Relaxed structures: Ba2BiTaO6

Biaxial strain was applied to Ba2BiTaO6 in the (100) plane. Positive strain is tensile. Indices refer to the conventional cell of the ordered crystal (Pmm2). The atoms and the rest of the lattice relaxed, so that the only stress is the imposed one.

Ba2BiTaO6 (Pmm2), relaxed in PBE (VASP):
{"group": "Pmm2", "cell": {"a": 4.079, "b": 8.041, "c": 5.573}, "sites": [["Ba", "2g", 0, 0.2543, 0.8605], ["Bi", "1d", 0.5, 0.5, 0.4021], ["O", "1a", 0, 0, 0.4072], ["O", "1b", 0, 0.5, 0.5693], ["O", "1c", 0.5, 0, 0.0455], ["O", "1d", 0.5, 0.5, 0.0061], ["O", "2h", 0.5, 0.2107, 0.543], ["Ta", "1c", 0.5, 0, 0.3824]]}

Ba2BiTaO6 (Pmm2), relaxed in vdW-DF2 (SIESTA):
{"group": "Pmm2", "cell": {"a": 4.128, "b": 8.087, "c": 5.704}, "sites": [["Ba", "2g", 0, 0.2501, 0.8712], ["Bi", "1d", 0.5, 0.5, 0.4057], ["O", "1a", 0, 0, 0.3808], ["O", "1b", 0, 0.5, 0.5793], ["O", "1c", 0.5, 0, 0.0379], ["O", "1d", 0.5, 0.5, 0.0074], ["O", "2h", 0.5, 0.2048, 0.546], ["Ta", "1c", 0.5, 0, 0.3743]]}

Ba2BiTaO6 (Pmm2), +1.5% biaxial strain in the (100) plane, relaxed in PBE (VASP):
{"group": "Pmm2", "cell": {"a": 4.053, "b": 8.161, "c": 5.657}, "sites": [["Ba", "2g", 0, 0.2557, 0.8526], ["Bi", "1d", 0.5, 0.5, 0.3977], ["O", "1a", 0, 0, 0.4201], ["O", "1b", 0, 0.5, 0.5693], ["O", "1c", 0.5, 0, 0.0545], ["O", "1d", 0.5, 0.5, 0.008], ["O", "2h", 0.5, 0.211, 0.5396], ["Ta", "1c", 0.5, 0, 0.3857]]}

Ba2BiTaO6 (Pmm2), +1.5% biaxial strain in the (100) plane, relaxed in vdW-DF2 (SIESTA):
{"group": "Pmm2", "cell": {"a": 4.096, "b": 8.208, "c": 5.79}, "sites": [["Ba", "2g", 0, 0.2508, 0.867], ["Bi", "1d", 0.5, 0.5, 0.4042], ["O", "1a", 0, 0, 0.3842], ["O", "1b", 0, 0.5, 0.5837], ["O", "1c", 0.5, 0, 0.0425], ["O", "1d", 0.5, 0.5, 0.0118], ["O", "2h", 0.5, 0.2041, 0.5424], ["Ta", "1c", 0.5, 0, 0.3745]]}

Ba2BiTaO6 (Pmm2), +3% biaxial strain in the (100) plane, relaxed in PBE (VASP):
{"group": "Pmm2", "cell": {"a": 4.03, "b": 8.282, "c": 5.741}, "sites": [["Ba", "2g", 0, 0.2575, 0.8432], ["Bi", "1d", 0.5, 0.5, 0.3914], ["O", "1a", 0, 0, 0.438], ["O", "1b", 0, 0.5, 0.5664], ["O", "1c", 0.5, 0, 0.0659], ["O", "1d", 0.5, 0.5, 0.0078], ["O", "2h", 0.5, 0.2117, 0.5363], ["Ta", "1c", 0.5, 0, 0.3911]]}

Ba2BiTaO6 (Pmm2), +3% biaxial strain in the (100) plane, relaxed in vdW-DF2 (SIESTA):
{"group": "Pmm2", "cell": {"a": 4.069, "b": 8.329, "c": 5.876}, "sites": [["Ba", "2g", 0, 0.2517, 0.8612], ["Bi", "1d", 0.5, 0.5, 0.4012], ["O", "1a", 0, 0, 0.3919], ["O", "1b", 0, 0.5, 0.5854], ["O", "1c", 0.5, 0, 0.0489], ["O", "1d", 0.5, 0.5, 0.0143], ["O", "2h", 0.5, 0.2037, 0.5396], ["Ta", "1c", 0.5, 0, 0.3763]]}

Ba2BiTaO6 (Pmm2), +4.5% biaxial strain in the (100) plane, relaxed in PBE (VASP):
{"group": "Pmm2", "cell": {"a": 4.007, "b": 8.403, "c": 5.824}, "sites": [["Ba", "2g", 0, 0.2597, 0.8333], ["Bi", "1d", 0.5, 0.5, 0.3842], ["O", "1a", 0, 0, 0.4578], ["O", "1b", 0, 0.5, 0.5619], ["O", "1c", 0.5, 0, 0.0785], ["O", "1d", 0.5, 0.5, 0.0066], ["O", "2h", 0.5, 0.2126, 0.5332], ["Ta", "1c", 0.5, 0, 0.3975]]}

Ba2BiTaO6 (Pmm2), +4.5% biaxial strain in the (100) plane, relaxed in vdW-DF2 (SIESTA):
{"group": "Pmm2", "cell": {"a": 4.044, "b": 8.451, "c": 5.961}, "sites": [["Ba", "2g", 0, 0.2529, 0.8537], ["Bi", "1d", 0.5, 0.5, 0.397], ["O", "1a", 0, 0, 0.4034], ["O", "1b", 0, 0.5, 0.5849], ["O", "1c", 0.5, 0, 0.0568], ["O", "1d", 0.5, 0.5, 0.0157], ["O", "2h", 0.5, 0.2036, 0.5376], ["Ta", "1c", 0.5, 0, 0.3792]]}

Ba2BiTaO6 (Pmm2), +4.5% biaxial strain in the (100) plane, other dimensions held, relaxed in PBE (VASP):
{"group": "Pmm2", "cell": {"a": 4.078, "b": 8.403, "c": 5.824}, "sites": [["Ba", "2g", 0, 0.259, 0.8292], ["Bi", "1d", 0.5, 0.5, 0.3848], ["O", "1a", 0, 0, 0.4543], ["O", "1b", 0, 0.5, 0.5566], ["O", "1c", 0.5, 0, 0.0807], ["O", "1d", 0.5, 0.5, 0.0101], ["O", "2h", 0.5, 0.2112, 0.5377], ["Ta", "1c", 0.5, 0, 0.3992]]}

Ba2BiTaO6 (Pmm2), +4.5% biaxial strain in the (100) plane, other dimensions held, relaxed in vdW-DF2 (SIESTA):
{"group": "Pmm2", "cell": {"a": 4.128, "b": 8.451, "c": 5.961}, "sites": [["Ba", "2g", 0, 0.253, 0.8465], ["Bi", "1d", 0.5, 0.5, 0.3946], ["O", "1a", 0, 0, 0.4132], ["O", "1b", 0, 0.5, 0.5756], ["O", "1c", 0.5, 0, 0.0633], ["O", "1d", 0.5, 0.5, 0.015], ["O", "2h", 0.5, 0.2039, 0.5405], ["Ta", "1c", 0.5, 0, 0.384]]}
